Relaxed structures: BaSnO3

One point defect at a time was put into BaSnO3: Sn vacancy; Sn interstitial. The perfect cell has 35 atoms. Its lattice was held, and the atoms relaxed.

A neutral Sn vacancy in BaSnO3 (Pm-3m), 35-atom cell, spin-polarized, relaxed in PBEsol:
{"group": "R-3", "cell": {"a": 15.422, "c": 7.139}, "sites": [["Ba", "3b", 0, 0, 0.5], ["Ba", "18f", 0.0453, 0.8208, 0.1589], ["O", "9d", 0, 0.5, 0.5], ["O", "18f", 0.025, 0.4046, 0.8318], ["O", "18f", 0.0288, 0.9011, 0.8253], ["O", "18f", 0.0729, 0.2151, 0.4971], ["Sn", "18f", 0.0475, 0.8062, 0.6598]]}

A neutral Sn interstitial in BaSnO3 (Pm-3m), 35-atom cell, relaxed in PBEsol:
36
Lattice="4.1218 -4.1218 -4.1218 -4.1218 0 -8.2436 0 8.2436 -4.1218" pbc="T T T"
O 0.005 1.887 -14.672
Ba -0.005 4.134 -13.579
Ba 0 0.05 -12.379
O -1.894 2.181 -12.387
O -1.912 6.01 -12.43
Sn 0.038 4.082 -10.872
O 0.014 -1.841 -10.467
O -2.137 0.029 -10.323
Sn -2.108 2.037 -10.315
Sn 2.09 2.016 -10.286
Sn -2.05 6.169 -10.345
O -0.009 2.065 -10.058
O -2.012 4.106 -10.025
O 2.032 4.127 -10.035
O 0.009 6.062 -9.949
O 1.895 -2.205 -8.253
Ba 0.01 -0.035 -8.303
O 2.06 1.938 -8.259
O -2.12 2.024 -8.266
O -2.248 6.379 -8.225
Ba -0.028 4.092 -7.903
O -1.868 -0.019 -6.412
O 1.941 4.128 -6.397
Sn 2.084 -2.002 -6.188
O 1.911 -0.014 -6.202
Sn 2.033 1.992 -6.229
Sn -2.033 2.079 -6.227
O -2.005 4.118 -6.197
O 0.003 6.249 -6.225
O -0.001 2.091 -6.08
O 2.192 -1.938 -4.16
Ba -0.061 0.005 -4.178
Ba 0.064 4.123 -4.154
O -0.014 2.102 -2.225
Sn 2.057 -1.993 -2.14
Ba 0.006 0.027 -0.244
